Crystal record: Sn2Cd3STe4 (C2/m)

This crystal was derived from Sn2Ge3STe4 (C2/m; itself made from GeTe by substitution) by replacing Ge by Cd.

VASP relaxed the cell in r2SCAN, with PBE PAW potentials (S, Cd, Sn_d, Te), a 500 eV cutoff, Gaussian smearing of 0.1 eV. A copy was also relaxed with PBEsol (VASP) and the machine-learned potential SevenNet-l3i5.

Computing times, on virtual CPUs of a shared AMD EPYC server
Method | k-points | One run
r2SCAN (VASP) | 7×7×7 | not given
r2SCAN (GPAW) | 7×7×7 | 45 min on 8 CPUs
PBEsol (VASP) | 7×7×7 | not given
SevenNet-l3i5 | n/a | under 1 s on 1 CPU
One run is the wall time to compute the 10-atom cell from scratch, at fixed geometry with those k-points, plus any analysis of its bands, orbitals and charges, which differs between methods.

A machine-learned potential finds that this structure, once disturbed, distorts and gains at least 25 meV per atom. The formation energy's elemental references include the S8 molecule. The density of states is a broadened average over interpolated bands, and can be 20% or more from the value at the Fermi level itself.

The crystal is monoclinic (C2/m). Its primitive cell in extended XYZ format, in Å:
10
Lattice="0 -4.3658 0 -7.1544 2.1829 0.1104 -1.8143 2.1829 -9.0535" pbc="T T T"
S 0 0 0
Cd -5.432 0 -0.719
Cd -4.484 2.183 -4.472
Cd -3.536 0 -8.225
Sn -1.255 0 -2.531
Sn -7.714 0 -6.412
Te -6.324 0 -3.482
Te -5.735 2.183 -7.301
Te -3.233 -2.183 -1.642
Te -2.644 0 -5.461

At 0 K, SevenNet-l3i5 finds a vibration that is very soft or unstable.

Property | r2SCAN | PBEsol | SevenNet-l3i5
Formation energy (eV/atom) | −0.372 | −0.301 | −0.324
Volume per atom (Å³) | 28.37 | 27.08 | 29.12
Bulk modulus (GPa) | n/a | n/a | 24
Density of states at E_F (states/eV per atom) | 0.11 | 0.21 | n/a

It has no band gap in r2SCAN.